Computed properties of GaPSe2S2 (P-4)

This crystal was built from BPO4 (I-4) by replacing B by Ga, then replacing O by Se, then making a 2 + 2 superlattice of Se and S (001) planes.

How was it computed?
Structure relaxed by PBE in the program VASP. Also run on that structure: r2SCAN (VASP). Relaxed separately: the machine-learned potential PET-OMAD-S.

Computing times, on virtual CPUs of a shared server
Method | k-points | One run
PBE (VASP) | 5×5×3 | 2.9 min on 1 CPU
r2SCAN (VASP) | 5×5×3 | 5.8 min on 1 CPU
PET-OMAD-S | n/a | under 1 s on 1 CPU
One run is the wall time to compute the 12-atom cell from scratch, at fixed geometry with those k-points, plus any analysis of its bands, orbitals and charges, which differs between methods.

The formation energy's elemental references include orthorhombic P and the S8 molecule.

What does the calculation predict?
Property | PBE | PET-OMAD-S | r2SCAN
Band gap (eV) | 1.77 | n/a | 2.08
Formation energy (eV/atom) | −0.343 | −0.344 | n/a
Volume per atom (Å³) | 25.77 | 23.59 | n/a
Bulk modulus (GPa) | n/a | 23 | n/a
Harmonic-mean electron mass (m_e) | 0.919 | n/a | 0.883

In PBE the gap is indirect; the valence edge is mainly Se p; the conduction edge is mainly Se p, P s and S p.

What is known of its stability?
At 0 K, local-orbital PBE+D3(BJ) in the program CP2K finds it unstable, with imaginary vibration at the zone centre (down to 52i cm⁻¹).

Where are the atoms?
The crystal is tetragonal (P-4). Its primitive cell in POSCAR format:
GaPSe2S2
1.0
0 -5.8156 0
-5.8156 0 0
0 0 -9.1418
Ga S Se P
2 4 4 2
Direct
0.5 0 0.75
0 0.5 0.25
0.7833 0.2137 0.8699
0.2863 0.2833 0.6301
0.2167 0.7863 0.8699
0.7137 0.7167 0.6301
0.2761 0.7382 0.3842
0.7618 0.7761 0.1158
0.7239 0.2618 0.3842
0.2382 0.2239 0.1158
0 0 0.9869
0.5 0.5 0.5131